Relaxed structures: CaYS2

In CaYS2, a fraction x of the Ca atoms was replaced by Li. Every composition used one cell of 12 atoms with 3 of these sites, and the atoms and the lattice relaxed.

CaYS2 (C2/m), relaxed in r2SCAN (our DFT code):
{"group": "C2/m", "cell": {"a": 6.811, "b": 3.934, "c": 6.914, "beta": 109.18}, "sites": [["Ca", "2a", 0, 0, 0], ["S", "4i", 0.2485, 0, 0.7455], ["Y", "2d", 0, 0.5, 0.5]]}

CaYS2 (C2/m), relaxed in PBEsol (our DFT code):
{"group": "C2/m", "cell": {"a": 6.726, "b": 3.886, "c": 6.835, "beta": 109.16}, "sites": [["Ca", "2a", 0, 0, 0], ["S", "4i", 0.2486, 0, 0.7458], ["Y", "2d", 0, 0.5, 0.5]]}

CaYS2 (C2/m), relaxed in SG4 (VASP):
{"group": "C2/m", "cell": {"a": 6.72, "b": 3.882, "c": 6.833, "beta": 109.14}, "sites": [["Ca", "2a", 0, 0, 0], ["S", "4i", 0.2484, 0, 0.7453], ["Y", "2d", 0, 0.5, 0.5]]}

CaYS2 (C2/m), relaxed in r2SCAN+SOC (our DFT code):
{"group": "C2/m", "cell": {"a": 6.81, "b": 3.934, "c": 6.913, "beta": 109.18}, "sites": [["Ca", "2a", 0, 0, 0], ["S", "4i", 0.2485, 0, 0.7455], ["Y", "2d", 0, 0.5, 0.5]]}

CaYS2 (C2/m), relaxed in HSE06 (our DFT code):
{"group": "C2/m", "cell": {"a": 6.79, "b": 3.921, "c": 6.91, "beta": 109.14}, "sites": [["Ca", "2a", 0, 0, 0], ["S", "4i", 0.2484, 0, 0.7451], ["Y", "2d", 0, 0.5, 0.5]]}

CaYS2 (C2/m), relaxed in WC (SIESTA):
{"group": "C2/m", "cell": {"a": 6.736, "b": 3.891, "c": 6.837, "beta": 109.18}, "sites": [["Ca", "2a", 0, 0, 0], ["S", "4i", 0.2485, 0, 0.7454], ["Y", "2d", 0, 0.5, 0.5]]}

LiCa2Y3S6 (C2/m), relaxed in PBEsol (our DFT code):
{"group": "C2/m", "cell": {"a": 6.692, "b": 11.585, "c": 6.78, "beta": 109.22}, "sites": [["Ca", "4g", 0, 0.3336, 0], ["Li", "2a", 0, 0, 0], ["S", "4i", 0.2439, 0, 0.7481], ["S", "8j", 0.248, 0.164, 0.2522], ["Y", "2d", 0, 0.5, 0.5], ["Y", "4h", 0, 0.1668, 0.5]]}

LiCa2Y3S6 (C2/m), relaxed in SG4 (VASP):
{"group": "C2/m", "cell": {"a": 6.682, "b": 11.568, "c": 6.776, "beta": 109.21}, "sites": [["Ca", "4g", 0, 0.3336, 0], ["Li", "2a", 0, 0, 0], ["S", "4i", 0.2431, 0, 0.7478], ["S", "8j", 0.2475, 0.1636, 0.2521], ["Y", "2d", 0, 0.5, 0.5], ["Y", "4h", 0, 0.1672, 0.5]]}

LiCa2Y3S6 (C2/m), relaxed in r2SCAN+SOC (our DFT code):
{"group": "C2/m", "cell": {"a": 6.776, "b": 11.732, "c": 6.86, "beta": 109.22}, "sites": [["Ca", "4g", 0, 0.3334, 0], ["Li", "2a", 0, 0, 0], ["S", "4i", 0.2446, 0, 0.7474], ["S", "8j", 0.249, 0.1645, 0.2534], ["Y", "2d", 0, 0.5, 0.5], ["Y", "4h", 0, 0.1664, 0.5]]}

LiCa2Y3S6 (C2/m), relaxed in HSE06 (our DFT code):
{"group": "C2/m", "cell": {"a": 6.754, "b": 11.696, "c": 6.853, "beta": 109.18}, "sites": [["Ca", "4g", 0, 0.3335, 0], ["Li", "2a", 0, 0, 0], ["S", "4i", 0.2438, 0, 0.747], ["S", "8j", 0.2487, 0.1642, 0.2536], ["Y", "2d", 0, 0.5, 0.5], ["Y", "4h", 0, 0.1667, 0.5]]}

LiCa2Y3S6 (C2/m), relaxed in WC (SIESTA):
{"group": "C2/m", "cell": {"a": 6.7, "b": 11.599, "c": 6.782, "beta": 109.24}, "sites": [["Ca", "4g", 0, 0.3336, 0], ["Li", "2a", 0, 0, 0], ["S", "4i", 0.2435, 0, 0.7477], ["S", "8j", 0.2478, 0.1638, 0.2525], ["Y", "2d", 0, 0.5, 0.5], ["Y", "4h", 0, 0.167, 0.5]]}

Li2CaY3S6 (C2/m), relaxed in PBEsol (our DFT code):
{"group": "C2/m", "cell": {"a": 6.669, "b": 11.552, "c": 6.687, "beta": 109.41}, "sites": [["Ca", "2a", 0, 0, 0], ["Li", "4g", 0, 0.3331, 0], ["S", "4i", 0.2454, 0.5, 0.2503], ["S", "8j", 0.2475, 0.331, 0.7497], ["Y", "2d", 0, 0.5, 0.5], ["Y", "4h", 0, 0.1666, 0.5]]}

Li2CaY3S6 (C2/m), relaxed in SG4 (VASP):
{"group": "C2/m", "cell": {"a": 6.657, "b": 11.53, "c": 6.68, "beta": 109.4}, "sites": [["Ca", "2a", 0, 0, 0], ["Li", "4g", 0, 0.333, 0], ["S", "4i", 0.2445, 0.5, 0.2497], ["S", "8j", 0.2473, 0.3307, 0.75], ["Y", "2d", 0, 0.5, 0.5], ["Y", "4h", 0, 0.1663, 0.5]]}

Li2CaY3S6 (C2/m), relaxed in HSE06 (our DFT code):
{"group": "C2/m", "cell": {"a": 6.732, "b": 11.661, "c": 6.762, "beta": 109.35}, "sites": [["Ca", "2a", 0, 0, 0], ["Li", "4g", 0, 0.3331, 0], ["S", "4i", 0.2468, 0.5, 0.2525], ["S", "8j", 0.2471, 0.3313, 0.7478], ["Y", "2d", 0, 0.5, 0.5], ["Y", "4h", 0, 0.1668, 0.5]]}

LiYS2 (R-3m), relaxed in r2SCAN (our DFT code):
{"group": "R-3m", "cell": {"a": 3.909, "c": 18.522}, "sites": [["Li", "3a", 0, 0, 0], ["S", "6c", 0, 0, 0.2499], ["Y", "3b", 0, 0, 0.5]]}

LiYS2 (started in R-3m), relaxed in SG4 (VASP):
{"group": "C2/m", "cell": {"a": 6.678, "b": 3.856, "c": 6.453, "beta": 110.17}, "sites": [["Li", "2a", 0, 0, 0], ["S", "4i", 0.2489, 0.5, 0.2465], ["Y", "2d", 0, 0.5, 0.5]]}

LiYS2 (R-3m), relaxed in r2SCAN+SOC (our DFT code):
{"group": "R-3m", "cell": {"a": 3.909, "c": 18.522}, "sites": [["Li", "3a", 0, 0, 0], ["S", "6c", 0, 0, 0.2499], ["Y", "3b", 0, 0, 0.5]]}

LiYS2 (R-3m), relaxed in HSE06 (our DFT code):
{"group": "R-3m", "cell": {"a": 3.898, "c": 18.46}, "sites": [["Li", "3a", 0, 0, 0], ["S", "6c", 0, 0, 0.25], ["Y", "3b", 0, 0, 0.5]]}
